Crystal record: In3Ag5O4 (Pm)

In3Ag5O4 was built from In3Cu5O4 (Pm; itself made from Cu2O by substitution) by replacing Cu by Ag.

We optimised the atoms and lattice with plane-wave PBEsol in VASP, keeping the symmetry.

Computing times, on virtual CPUs of a shared server
Method | k-points | One run
PBEsol (VASP) | 5×4×5 | 5 min on 2 CPUs
SCAN (VASP) | 5×4×5 | 7.2 min on 8 CPUs
One run is the wall time to compute the 12-atom cell from scratch, at fixed geometry with those k-points, plus any analysis of its bands, orbitals and charges, which differs between methods.

An atom moved by 1.5 Å as the cell relaxed, so its bonds may not be those that it was built with. The cell's proportions changed by 51% as it relaxed.

Monoclinic, Pm (No. 6), with a = 4.859 Å, b = 6.457 Å, c = 6.629 Å, β = 91.5°
O 1a (0.449, 0, 0.309), 1a (0.498, 0, 0.822), 1b (0.418, 1/2, 0.326), 1b (0.953, 1/2, 0.844)
Ag 1a (0.800, 0, 0.581), 2c (0.223, 0.249, 0.821), 1b (0.689, 1/2, 0.586), 1b (0.687, 1/2, 0.084)
In 2c (0.150, 0.241, 0.362), 1a (0.760, 0, 0.080)

Formation energy (eV/atom): PBEsol gives −0.391
Volume per atom (Å³): PBEsol gives 17.33

It has no band gap in PBEsol. Local-orbital PBE in the program CP2K disagrees on the volume per atom, giving 18.84 Å³. The machine-learned potential SevenNet-l3i5 has no result, as it relaxes the crystal to another structure.